Relaxed structures: RbSbTe2

One point defect at a time was put into RbSbTe2: Sb interstitial; F interstitial. The perfect cell has 28 atoms. Its lattice was held, and the atoms relaxed.

A neutral Sb interstitial in RbSbTe2 (R3m), 28-atom cell, relaxed in PBEsol:
29
Lattice="2.2209 -6.4112 8.5163 4.4418 5.1289 8.5163 -6.6627 1.2822 8.5163" pbc="T T T"
Sb -1.375 -0.908 6.184
Te 0.355 1.263 6.535
Rb 2.218 -6.365 8.49
Rb 0.241 -2.619 8.637
Rb -2.389 1.359 8.692
Rb 2.795 1.445 8.687
Te -2.16 -3.806 10.963
Te 0.061 0.032 10.988
Te 2.135 3.868 10.976
Te 2.29 -3.978 11.077
Te -4.577 0.061 11.118
Te -2.123 3.879 11.072
Sb 2.225 -1.359 12.647
Sb -0.098 -5.18 12.663
Sb -2.214 -1.267 12.686
Sb 0.002 2.49 12.696
Sb 4.34 2.482 12.686
Sb -4.325 2.668 12.812
Te -0.069 -2.578 14.329
Te -4.476 -2.523 14.358
Te 4.585 -2.447 14.385
Te 2.232 1.085 14.401
Te -2.138 1.249 14.44
Te -0.06 5.175 14.406
Rb 2.197 -1.456 16.911
Rb -2.194 -1.392 16.941
Rb 0.182 2.612 16.981
Te -2.135 1.027 19.469
Sb 0.035 0.055 21.234

A neutral F interstitial in RbSbTe2 (R3m), 28-atom cell, relaxed in PBEsol:
{"group": "R3", "cell": {"a": 11.752, "c": 25.549}, "sites": [["F", "3a", 0, 0, 0.9092], ["Rb", "3a", 0, 0, 0.5727], ["Rb", "9b", 0.0477, 0.2382, 0.2398], ["Rb", "9b", 0.1492, 0.7127, 0.5736], ["Sb", "3a", 0, 0, 0.7406], ["Sb", "9b", 0.0418, 0.237, 0.4071], ["Sb", "9b", 0.1428, 0.716, 0.7405], ["Te", "3a", 0, 0, 0.1392], ["Te", "3a", 0, 0, 0.3398], ["Te", "9b", 0.0479, 0.2427, 0.0083], ["Te", "9b", 0.0489, 0.2424, 0.8052], ["Te", "9b", 0.1407, 0.7153, 0.1407], ["Te", "9b", 0.1453, 0.7161, 0.3413]]}
